Co5Ni3B4 (Amm2)

The starting structure is that of Co2B (I4/mcm), with 3/8 of the Co replaced by Ni in one ordered arrangement.

The geometry is from PBEsol (VASP, 520 eV cutoff) under symmetry constraints. Single-point runs followed with r2SCAN (VASP). Values from the machine-learned potential MACE-MPA-0 follow a separate relaxation.

Computing times, on virtual CPUs of a shared Intel Xeon server
Method | k-points | One run
PBEsol (VASP) | 4×8×8 | not given
r2SCAN (VASP) | 4×8×8 | not given
MACE-MPA-0 | n/a | under 1 s on 1 CPU
PBEsol+DMFT (w2dynamics) | 10×10×6 | 16 min on 16 CPUs
One run is the wall time to compute the 12-atom cell from scratch, at fixed geometry with those k-points, plus any analysis of its bands, orbitals and charges, which differs between methods. DMFT's k-points and times are for primitive cells, which can have fewer atoms, and one run covers its bands and all the iterations of its loop.

The density of states is a broadened average over interpolated bands, and can be 20% or more from the value at the Fermi level itself. The spins were started parallel, and another order may lie lower.

The crystal is orthorhombic, Amm2 (No. 38), with a = 6.920 Å, b = 4.167 Å, c = 6.989 Å. Its sites are B 8f (0.250, 0.242, 0.499); Co 4c (0.334, 0, 0.753), 2b (1/2, 0, 0.417), 2a (0, 0, 0.915), 2a (0, 0, 0.587); Ni 2b (1/2, 0, 0.084), 4c (0.168, 0, 0.247).

Property | Method and value
Formation energy (eV/atom) | PBEsol gives −0.308, MACE-MPA-0 gives −0.259
Spin moment per atom (μB) | PBEsol gives 0.34, r2SCAN gives 0.61
Volume per atom (Å³) | PBEsol gives 8.40, MACE-MPA-0 gives 8.70
Bulk modulus (GPa) | MACE-MPA-0 gives 245
Density of states within 0.4 eV of E_F (states/eV per atom) | PBEsol gives 0.97, r2SCAN gives 0.66

It has no band gap in PBEsol, and the states at the Fermi level are mainly Co d and Ni d. Dynamical mean-field theory (PBEsol+DMFT in w2dynamics; U = 7.3 eV and J = 0.88 eV on Co d; U = 8.5 eV and J = 0.93 eV on Ni d) describes the paramagnet at 600 K. Such results depend on U and J. The paramagnet is a Fermi liquid. It has a mass enhancement of 1.7 and no large unscreened d moment.

At 0 K, MACE-MPA-0 finds no imaginary vibration in a supercell of 48 atoms.